Relaxed structures: Mg3Y2Co2

Biaxial strain was applied to Mg3Y2Co2 in the (010) plane. Positive strain is tensile. Indices refer to the conventional cell of the ordered crystal (C2/m). The atoms and the rest of the lattice relaxed, so that the only stress is the imposed one.

Mg3Y2Co2 (C2/m), +1.5% biaxial strain in the (010) plane, relaxed in r2SCAN (VASP):
{"group": "C2/m", "cell": {"a": 10.232, "b": 4.103, "c": 7.025, "beta": 99.15}, "sites": [["Co", "4i", 0.0727, 0, 0.6313], ["Mg", "2a", 0, 0, 0], ["Mg", "4i", 0.1807, 0.5, 0.8542], ["Y", "4i", 0.128, 0.5, 0.3683]]}

Mg3Y2Co2 (C2/m), +1.5% biaxial strain in the (010) plane, relaxed in PBEsol (VASP):
{"group": "C2/m", "cell": {"a": 10.15, "b": 4.035, "c": 7.016, "beta": 98.78}, "sites": [["Co", "4i", 0.0746, 0, 0.6309], ["Mg", "2a", 0, 0, 0], ["Mg", "4i", 0.1816, 0.5, 0.8518], ["Y", "4i", 0.1278, 0.5, 0.3699]]}

Mg3Y2Co2 (C2/m), +3% biaxial strain in the (010) plane, relaxed in r2SCAN (VASP):
{"group": "C2/m", "cell": {"a": 10.383, "b": 4.031, "c": 7.128, "beta": 99.15}, "sites": [["Co", "4i", 0.0722, 0, 0.63], ["Mg", "2a", 0, 0, 0], ["Mg", "4i", 0.1807, 0.5, 0.8519], ["Y", "4i", 0.1266, 0.5, 0.3693]]}

Mg3Y2Co2 (C2/m), +3% biaxial strain in the (010) plane, relaxed in PBEsol (VASP):
{"group": "C2/m", "cell": {"a": 10.3, "b": 3.96, "c": 7.119, "beta": 98.78}, "sites": [["Co", "4i", 0.074, 0, 0.6297], ["Mg", "2a", 0, 0, 0], ["Mg", "4i", 0.1818, 0.5, 0.8495], ["Y", "4i", 0.1266, 0.5, 0.371]]}

Mg3Y2Co2 (C2/m), +4.5% biaxial strain in the (010) plane, relaxed in r2SCAN (VASP):
{"group": "C2/m", "cell": {"a": 10.535, "b": 3.953, "c": 7.232, "beta": 99.15}, "sites": [["Co", "4i", 0.0719, 0, 0.6287], ["Mg", "2a", 0, 0, 0], ["Mg", "4i", 0.1809, 0.5, 0.8497], ["Y", "4i", 0.1252, 0.5, 0.3704]]}

Mg3Y2Co2 (C2/m), +4.5% biaxial strain in the (010) plane, relaxed in PBEsol (VASP):
{"group": "C2/m", "cell": {"a": 10.45, "b": 3.884, "c": 7.223, "beta": 98.78}, "sites": [["Co", "4i", 0.0735, 0, 0.6287], ["Mg", "2a", 0, 0, 0], ["Mg", "4i", 0.1822, 0.5, 0.8475], ["Y", "4i", 0.1254, 0.5, 0.3723]]}

Mg3Y2Co2 (C2/m), +4.5% biaxial strain in the (010) plane, other dimensions held, relaxed in r2SCAN (VASP):
{"group": "C2/m", "cell": {"a": 10.535, "b": 4.174, "c": 7.232, "beta": 99.15}, "sites": [["Co", "4i", 0.0705, 0, 0.6275], ["Mg", "2a", 0, 0, 0], ["Mg", "4i", 0.1792, 0.5, 0.8483], ["Y", "4i", 0.1262, 0.5, 0.3721]]}

Mg3Y2Co2 (C2/m), +4.5% biaxial strain in the (010) plane, other dimensions held, relaxed in PBEsol (VASP):
{"group": "C2/m", "cell": {"a": 10.45, "b": 4.106, "c": 7.223, "beta": 98.78}, "sites": [["Co", "4i", 0.0723, 0, 0.6269], ["Mg", "2a", 0, 0, 0], ["Mg", "4i", 0.18, 0.5, 0.8453], ["Y", "4i", 0.1263, 0.5, 0.3741]]}
